Relaxed structures: In4Ga2AlP7

In In4Ga2AlP7, one In atom in 12 (site 3 of 4) was replaced by Mg, Cd or Hg. All runs used one cell of 42 atoms, in which the atoms and the lattice relaxed.

In4Ga2AlP7 (R3m), relaxed in r2SCAN+rVV10:
{"group": "R3m", "cell": {"a": 4.026, "c": 69.316}, "sites": [["Al", "3a", 0, 0, 0.1437], ["Ga", "3a", 0, 0, 0.5714], ["Ga", "3a", 0, 0, 0.9991], ["In", "3a", 0, 0, 0.2852], ["In", "3a", 0, 0, 0.4296], ["In", "3a", 0, 0, 0.7129], ["In", "3a", 0, 0, 0.8574], ["P", "3a", 0, 0, 0.1098], ["P", "3a", 0, 0, 0.2484], ["P", "3a", 0, 0, 0.3931], ["P", "3a", 0, 0, 0.5375], ["P", "3a", 0, 0, 0.6762], ["P", "3a", 0, 0, 0.8206], ["P", "3a", 0, 0, 0.9653]]}

In4Ga2AlP7 (R3m), relaxed in HSE06:
{"group": "R3m", "cell": {"a": 4.04, "c": 69.494}, "sites": [["Al", "3a", 0, 0, 0.1436], ["Ga", "3a", 0, 0, 0.5713], ["Ga", "3a", 0, 0, 0.9992], ["In", "3a", 0, 0, 0.2852], ["In", "3a", 0, 0, 0.4297], ["In", "3a", 0, 0, 0.7131], ["In", "3a", 0, 0, 0.8573], ["P", "3a", 0, 0, 0.1097], ["P", "3a", 0, 0, 0.2484], ["P", "3a", 0, 0, 0.3931], ["P", "3a", 0, 0, 0.5373], ["P", "3a", 0, 0, 0.6763], ["P", "3a", 0, 0, 0.8205], ["P", "3a", 0, 0, 0.9652]]}

Mg substituting for In (site 3 of 4) in In4Ga2AlP7 (R3m), 1 in 12, relaxed in r2SCAN:
42
Lattice="6.0292 3.483 0.0004 -0.0001 6.9662 0.0007 0.0001 -2.3198 23.291" pbc="T T T"
P 2.01 1.168 0.662
P 4.025 4.641 0.662
P 6.023 8.124 0.663
In 2.01 1.152 3.228
In 0.006 4.647 3.228
In 4.013 4.647 3.228
P 0 2.322 4.207
P 4.019 2.322 4.207
P 2.01 5.805 4.168
Mg 2.01 5.806 6.673
In 0 2.323 6.794
In 4.02 2.323 6.794
P 0.045 -0.024 7.681
P 2.01 3.536 7.681
P 3.974 6.942 7.682
Al 2.01 3.48 10.023
Al 6.026 3.486 10.023
Al 4.023 6.969 10.024
P 2.01 1.162 10.763
P 0.001 4.646 10.763
P 4.018 4.646 10.763
In 2.01 1.161 13.305
In 0.001 4.645 13.306
In 4.019 4.645 13.306
P 0 2.324 14.274
P 4.02 2.324 14.275
P 2.01 5.808 14.277
Ga 0 2.323 16.62
Ga 4.02 2.323 16.62
Ga 2.01 5.807 16.622
P 0 0.002 17.36
P 2.01 3.485 17.356
P 4.02 6.968 17.36
In 0 0.001 19.91
In 2.01 3.484 19.905
In 4.019 6.968 19.911
P 2.01 1.165 20.866
P 0.002 4.645 20.866
P 4.018 4.645 20.866
Ga 2.01 1.166 23.225
Ga 0.002 4.645 23.225
Ga 4.017 4.645 23.225

Mg substituting for In (site 3 of 4) in In4Ga2AlP7 (R3m), 1 in 12, relaxed in PBEsol (doubtful: it relaxed to a cell whose proportions differ from the given one's by over 8%):
42
Lattice="6.007 3.4698 -0.0001 0.0011 6.9378 0.0003 -0.0016 -2.3115 23.2042" pbc="T T T"
P 2.002 1.165 0.659
P 4.012 4.622 0.659
P 6.001 8.091 0.659
In 2.003 1.153 3.212
In 0.003 4.626 3.212
In 4.004 4.626 3.212
P 2.003 5.782 4.137
P 0 2.312 4.196
P 4.005 2.313 4.196
Mg 2.003 5.783 6.629
In 0 2.313 6.77
In 4.004 2.314 6.769
P 0.048 -0.027 7.65
P 2.002 3.527 7.65
P 3.956 6.912 7.65
Al 2.002 3.465 9.989
Al 6.002 3.473 9.99
Al 4.009 6.942 9.99
P 2.001 1.156 10.725
P 0.001 4.627 10.725
P 4.002 4.628 10.725
In 2.002 1.157 13.255
In 0.001 4.626 13.256
In 4.004 4.627 13.256
P 4.004 2.314 14.221
P 2.002 5.783 14.224
P 6.006 5.783 14.221
Ga -0.001 2.313 16.563
Ga 4.005 2.314 16.563
Ga 2.002 5.783 16.564
P -0.001 0.001 17.296
P 2.002 3.47 17.291
P 4.005 6.94 17.296
In -0.001 0 19.835
In 2.002 3.469 19.827
In 4.005 6.939 19.835
P 2.001 1.16 20.788
P 0.002 4.624 20.788
P 4.001 4.625 20.788
Ga 2.001 1.161 23.142
Ga 0.003 4.624 23.142
Ga 4.001 4.625 23.142

Mg substituting for In (site 3 of 4) in In4Ga2AlP7 (R3m), 1 in 12, relaxed in r2SCAN+rVV10:
42
Lattice="6.0095 3.4711 0.0003 0 6.9421 0.0005 -0.0001 -2.3124 23.2289" pbc="T T T"
P 2.003 1.164 0.659
P 4.013 4.624 0.659
P 6.003 8.095 0.659
In 2.003 1.15 3.215
In 0.005 4.63 3.215
In 4.001 4.63 3.215
P 0 2.314 4.196
P 4.006 2.314 4.196
P 2.003 5.785 4.153
Mg 2.003 5.786 6.647
In 0 2.315 6.774
In 4.006 2.315 6.774
P 0.048 -0.026 7.66
P 2.003 3.527 7.66
P 3.959 6.916 7.66
Al 2.003 3.468 9.998
Al 6.006 3.474 9.998
Al 4.01 6.945 9.998
P 2.003 1.157 10.736
P 0.001 4.63 10.736
P 4.005 4.63 10.736
In 2.003 1.157 13.27
In 0.001 4.629 13.271
In 4.006 4.629 13.271
P 0 2.316 14.24
P 4.007 2.316 14.24
P 2.003 5.787 14.241
Ga -0.001 2.315 16.579
Ga 4.007 2.315 16.579
Ga 2.003 5.787 16.58
P 0 0.001 17.314
P 2.003 3.472 17.31
P 4.006 6.944 17.314
In 0 0.001 19.856
In 2.003 3.472 19.85
In 4.006 6.943 19.857
P 2.003 1.16 20.812
P 0.002 4.628 20.812
P 4.004 4.628 20.812
Ga 2.003 1.162 23.164
Ga 0.003 4.628 23.164
Ga 4.003 4.628 23.164

Mg substituting for In (site 3 of 4) in In4Ga2AlP7 (R3m), 1 in 12, relaxed in HSE06:
42
Lattice="6.0374 3.4865 0.0001 0 6.9731 0.0002 -0.0001 -2.3235 23.2506" pbc="T T T"
P 2.012 1.169 0.665
P 4.031 4.645 0.665
P 6.032 8.132 0.665
In 2.012 1.151 3.226
In 0.009 4.654 3.226
In 4.016 4.654 3.226
P 0 2.325 4.195
P 4.025 2.325 4.195
P 2.012 5.811 4.161
Mg 2.012 5.811 6.656
In 0 2.324 6.759
In 4.025 2.324 6.759
P 0.038 -0.022 7.665
P 2.012 3.532 7.665
P 3.986 6.951 7.665
Al 2.012 3.481 10.011
Al 6.032 3.49 10.012
Al 4.03 6.976 10.012
P 2.012 1.16 10.744
P 0.002 4.65 10.744
P 4.023 4.65 10.744
In 2.012 1.162 13.29
In 0.001 4.649 13.291
In 4.024 4.649 13.291
P 0 2.325 14.239
P 4.025 2.325 14.239
P 2.012 5.812 14.241
Ga 0 2.325 16.595
Ga 4.025 2.325 16.595
Ga 2.012 5.812 16.597
P 0 0.001 17.332
P 2.012 3.487 17.329
P 4.025 6.974 17.332
In 0 0.001 19.884
In 2.012 3.487 19.879
In 4.025 6.974 19.884
P 2.012 1.165 20.822
P 0.002 4.649 20.822
P 4.023 4.649 20.822
Ga 2.012 1.166 23.187
Ga 0.002 4.648 23.188
Ga 4.022 4.648 23.188

Cd substituting for In (site 3 of 4) in In4Ga2AlP7 (R3m), 1 in 12, relaxed in r2SCAN:
42
Lattice="6.0522 3.4863 0.0075 0.0001 6.9726 0.015 0 -2.2745 23.2258" pbc="T T T"
P 2.018 1.156 0.663
P 4.041 4.634 0.666
P 6.047 8.12 0.673
In 2.018 1.152 3.233
In 0.009 4.653 3.232
In 4.026 4.654 3.232
P 4.036 2.317 4.184
P 2.018 5.797 4.164
P 6.051 5.803 4.191
In 4.037 2.349 6.741
Cd 2.017 5.837 6.687
In 6.05 5.835 6.749
P 0.011 0.005 7.663
P 2.017 3.505 7.669
P 4.023 6.977 7.678
Al 2.017 3.524 10.017
Al 6.044 3.532 10.014
Al 4.043 7.018 10.021
P 2.017 1.196 10.733
P 0.004 4.689 10.745
P 4.031 4.689 10.745
In 2.017 1.2 13.285
In 0.002 4.688 13.295
In 4.033 4.688 13.295
P 0 2.356 14.237
P 4.034 2.357 14.237
P 2.017 5.844 14.249
Ga 0 2.364 16.586
Ga 4.035 2.364 16.586
Ga 2.017 5.852 16.597
P 2.017 3.522 17.317
P 6.052 3.523 17.32
P 4.035 7.009 17.328
In 0 0.041 19.867
In 2.018 3.527 19.87
In 4.036 7.014 19.882
P 2.018 1.196 20.811
P 0.002 4.681 20.817
P 4.033 4.681 20.817
Ga 2.018 1.207 23.171
Ga 0.003 4.69 23.177
Ga 4.032 4.69 23.177

Cd substituting for In (site 3 of 4) in In4Ga2AlP7 (R3m), 1 in 12, relaxed in PBEsol (doubtful: it relaxed to a cell whose proportions differ from the given one's by over 8%):
42
Lattice="6.0279 3.4741 0.0082 0.0005 6.9474 0.0165 -0.0005 -2.2609 23.1155" pbc="T T T"
P 2.009 1.152 0.664
P 4.024 4.618 0.667
P 6.023 8.092 0.675
In 2.01 1.146 3.221
In 0.011 4.637 3.22
In 4.009 4.637 3.22
P 4.02 2.309 4.166
P 2.01 5.776 4.159
P 6.027 5.783 4.174
In 4.021 2.34 6.711
Cd 2.01 5.814 6.659
In 6.026 5.814 6.719
P 0.019 0.001 7.615
P 2.009 3.503 7.622
P 3.999 6.949 7.632
Al 2.009 3.514 9.968
Al 6.019 3.523 9.965
Al 4.027 6.996 9.974
P 2.009 1.195 10.679
P 0.004 4.676 10.692
P 4.014 4.676 10.692
In 2.009 1.198 13.218
In 0.002 4.674 13.229
In 4.016 4.674 13.229
P 0 2.351 14.167
P 4.018 2.351 14.167
P 2.009 5.826 14.18
Ga 0 2.36 16.512
Ga 4.019 2.36 16.512
Ga 2.009 5.836 16.524
P 2.009 3.514 17.235
P 6.027 3.515 17.239
P 4.019 6.989 17.247
In -0.001 0.046 19.773
In 2.009 3.519 19.776
In 4.019 6.994 19.789
P 2.009 1.198 20.714
P 0.002 4.67 20.721
P 4.016 4.67 20.721
Ga 2.009 1.209 23.07
Ga 0.003 4.679 23.076
Ga 4.016 4.679 23.076

Cd substituting for In (site 3 of 4) in In4Ga2AlP7 (R3m), 1 in 12, relaxed in r2SCAN+rVV10:
42
Lattice="6.0317 3.4737 0.0077 0 6.9474 0.0154 0 -2.2649 23.1636" pbc="T T T"
P 2.011 1.151 0.66
P 4.027 4.617 0.663
P 6.026 8.09 0.67
In 2.011 1.147 3.221
In 0.008 4.636 3.22
In 4.013 4.636 3.22
P 4.023 2.307 4.173
P 2.011 5.775 4.153
P 6.03 5.781 4.18
In 4.024 2.341 6.721
Cd 2.011 5.816 6.664
In 6.029 5.815 6.728
P 0.013 0.004 7.641
P 2.011 3.495 7.648
P 4.008 6.952 7.657
Al 2.011 3.514 9.992
Al 6.024 3.521 9.988
Al 4.029 6.995 9.996
P 2.011 1.194 10.705
P 0.004 4.674 10.718
P 4.017 4.674 10.718
In 2.011 1.197 13.249
In 0.002 4.673 13.259
In 4.019 4.673 13.259
P 0 2.349 14.202
P 4.021 2.349 14.202
P 2.011 5.824 14.215
Ga 0 2.356 16.545
Ga 4.021 2.356 16.545
Ga 2.011 5.832 16.556
P 2.011 3.51 17.271
P 6.031 3.511 17.275
P 4.022 6.985 17.282
In -0.001 0.043 19.813
In 2.011 3.515 19.815
In 4.022 6.99 19.828
P 2.011 1.193 20.757
P 0.002 4.665 20.764
P 4.019 4.665 20.764
Ga 2.011 1.204 23.111
Ga 0.003 4.674 23.117
Ga 4.018 4.674 23.117

Cd substituting for In (site 3 of 4) in In4Ga2AlP7 (R3m), 1 in 12, relaxed in HSE06:
42
Lattice="6.0435 3.4893 0.0004 0 6.9786 0.0008 0 -2.3238 23.254" pbc="T T T"
P 2.015 1.169 0.66
P 4.034 4.649 0.66
P 6.038 8.139 0.66
In 2.015 1.152 3.218
In 0.01 4.658 3.218
In 4.019 4.658 3.218
P 0 2.326 4.18
P 4.029 2.326 4.18
P 2.014 5.816 4.154
In 0 2.327 6.726
In 4.029 2.327 6.726
Cd 2.014 5.816 6.669
P 0.007 -0.003 7.676
P 2.014 3.498 7.677
P 4.022 6.975 7.677
Al 2.014 3.483 10.029
Al 6.036 3.496 10.029
Al 4.036 6.985 10.029
P 2.014 1.16 10.752
P 0.005 4.657 10.752
P 4.024 4.657 10.752
In 2.014 1.163 13.304
In 0.002 4.654 13.305
In 4.027 4.654 13.305
P 0 2.327 14.243
P 4.029 2.327 14.243
P 2.014 5.817 14.247
Ga 0 2.328 16.603
Ga 4.029 2.328 16.603
Ga 2.014 5.818 16.606
P 0 0.002 17.336
P 2.014 3.491 17.333
P 4.029 6.981 17.337
In 0 0.002 19.889
In 2.014 3.49 19.885
In 4.029 6.98 19.89
P 2.014 1.165 20.822
P 0.002 4.653 20.822
P 4.027 4.653 20.822
Ga 2.014 1.168 23.186
Ga 0.002 4.654 23.186
Ga 4.027 4.654 23.186

Hg substituting for In (site 3 of 4) in In4Ga2AlP7 (R3m), 1 in 12, relaxed in r2SCAN:
42
Lattice="6.0497 3.4902 0.0085 0 6.9805 0.0165 0.0007 -2.2721 23.1965" pbc="T T T"
P 2.016 1.152 0.665
P 4.037 4.638 0.666
P 6.045 8.128 0.675
In 2.016 1.146 3.234
In 0.009 4.653 3.23
In 4.023 4.653 3.23
P 4.034 2.317 4.176
P 2.016 5.798 4.174
P 6.048 5.807 4.184
In 4.036 2.352 6.722
Hg 2.017 5.846 6.679
In 6.048 5.842 6.731
P 0.013 0.008 7.649
P 2.017 3.514 7.654
P 4.021 6.988 7.666
Al 2.018 3.537 10.006
Al 6.045 3.539 10.004
Al 4.04 7.03 10.013
P 2.018 1.206 10.715
P 0.004 4.701 10.729
P 4.031 4.701 10.729
In 2.018 1.206 13.272
In 0.003 4.698 13.283
In 4.033 4.698 13.283
P 0.001 2.367 14.217
P 4.034 2.367 14.217
P 2.018 5.858 14.229
Ga 0.001 2.37 16.569
Ga 4.034 2.37 16.569
Ga 2.017 5.863 16.581
P 0 0.042 17.291
P 2.017 3.531 17.297
P 4.034 7.022 17.308
In 2.017 3.533 19.853
In 6.05 3.534 19.856
In 4.034 7.024 19.864
P 2.017 1.203 20.785
P 0.002 4.693 20.792
P 4.031 4.693 20.792
Ga 2.017 1.209 23.144
Ga 0.003 4.696 23.15
Ga 4.031 4.696 23.15

Hg substituting for In (site 3 of 4) in In4Ga2AlP7 (R3m), 1 in 12, relaxed in PBEsol (doubtful: it relaxed to a cell whose proportions differ from the given one's by over 8%):
42
Lattice="6.028 3.4779 0.0097 0 6.9558 0.0186 0.0012 -2.2567 23.0804" pbc="T T T"
P 2.009 1.149 0.665
P 4.022 4.623 0.667
P 6.023 8.101 0.677
In 2.009 1.14 3.221
In 0.011 4.64 3.219
In 4.006 4.64 3.219
P 4.02 2.31 4.155
P 2.009 5.779 4.171
P 6.026 5.788 4.164
In 4.022 2.344 6.691
Hg 2.01 5.824 6.659
In 6.026 5.822 6.7
P 0.018 0.006 7.6
P 2.01 3.509 7.605
P 4.002 6.962 7.619
Al 2.011 3.527 9.955
Al 6.023 3.532 9.954
Al 4.027 7.01 9.963
P 2.011 1.204 10.659
P 0.005 4.688 10.674
P 4.017 4.688 10.674
In 2.011 1.205 13.202
In 0.003 4.685 13.214
In 4.018 4.685 13.214
P 0.002 2.361 14.144
P 4.02 2.361 14.144
P 2.011 5.84 14.158
Ga 0.001 2.368 16.491
Ga 4.02 2.368 16.491
Ga 2.011 5.848 16.504
P 0 0.047 17.204
P 2.01 3.524 17.211
P 4.02 7.003 17.223
In 2.01 3.527 19.754
In 6.028 3.529 19.758
In 4.02 7.007 19.767
P 2.01 1.205 20.683
P 0.003 4.683 20.69
P 4.017 4.683 20.69
Ga 2.01 1.214 23.037
Ga 0.003 4.688 23.044
Ga 4.016 4.688 23.044

Hg substituting for In (site 3 of 4) in In4Ga2AlP7 (R3m), 1 in 12, relaxed in r2SCAN+rVV10:
42
Lattice="6.0291 3.4779 0.0088 0 6.9559 0.0173 0.0004 -2.2612 23.1319" pbc="T T T"
P 2.009 1.148 0.662
P 4.024 4.621 0.664
P 6.024 8.099 0.672
In 2.01 1.141 3.222
In 0.009 4.636 3.218
In 4.01 4.636 3.218
P 4.021 2.308 4.164
P 2.009 5.776 4.163
P 6.027 5.786 4.173
In 4.022 2.345 6.701
Hg 2.01 5.826 6.656
In 6.027 5.823 6.71
P 0.014 0.008 7.627
P 2.01 3.505 7.632
P 4.005 6.964 7.644
Al 2.01 3.528 9.98
Al 6.024 3.53 9.978
Al 4.025 7.008 9.987
P 2.01 1.204 10.686
P 0.003 4.687 10.701
P 4.017 4.687 10.701
In 2.01 1.204 13.234
In 0.002 4.683 13.246
In 4.018 4.683 13.246
P 0.001 2.36 14.181
P 4.02 2.36 14.181
P 2.01 5.839 14.193
Ga 0 2.364 16.526
Ga 4.02 2.364 16.526
Ga 2.01 5.844 16.538
P 0 0.044 17.244
P 2.01 3.521 17.249
P 4.02 7 17.261
In 2.01 3.523 19.796
In 6.029 3.524 19.8
In 4.02 7.002 19.809
P 2.01 1.201 20.73
P 0.002 4.679 20.737
P 4.018 4.679 20.737
Ga 2.01 1.207 23.082
Ga 0.003 4.682 23.088
Ga 4.017 4.682 23.088

Hg substituting for In (site 3 of 4) in In4Ga2AlP7 (R3m), 1 in 12, relaxed in HSE06:
42
Lattice="6.0437 3.4894 0 0.0001 6.9786 0.0002 -0.0005 -2.3259 23.2378" pbc="T T T"
P 2.015 1.167 0.662
P 4.033 4.65 0.662
P 6.04 8.14 0.662
In 2.015 1.151 3.22
In 0.011 4.658 3.22
In 4.019 4.659 3.219
P 0 2.326 4.174
P 4.029 2.326 4.174
P 2.015 5.816 4.167
In 0 2.326 6.713
In 4.029 2.326 6.713
Hg 2.014 5.815 6.664
P 0.012 -0.007 7.665
P 2.014 3.503 7.665
P 4.017 6.972 7.665
Al 2.014 3.485 10.022
Al 6.039 3.493 10.021
Al 4.033 6.982 10.022
P 2.014 1.161 10.74
P 0.003 4.655 10.74
P 4.026 4.655 10.74
In 2.014 1.162 13.296
In 0.001 4.653 13.296
In 4.028 4.653 13.296
P 0 2.326 14.23
P 4.029 2.326 14.23
P 2.014 5.816 14.234
Ga -0.001 2.327 16.592
Ga 4.029 2.327 16.591
Ga 2.014 5.817 16.594
P -0.001 0.001 17.323
P 2.014 3.49 17.321
P 4.029 6.979 17.323
In -0.001 0 19.877
In 2.014 3.489 19.874
In 4.029 6.979 19.877
P 2.014 1.164 20.808
P 0.001 4.652 20.808
P 4.028 4.652 20.808
Ga 2.014 1.165 23.171
Ga 0.002 4.652 23.171
Ga 4.027 4.652 23.171
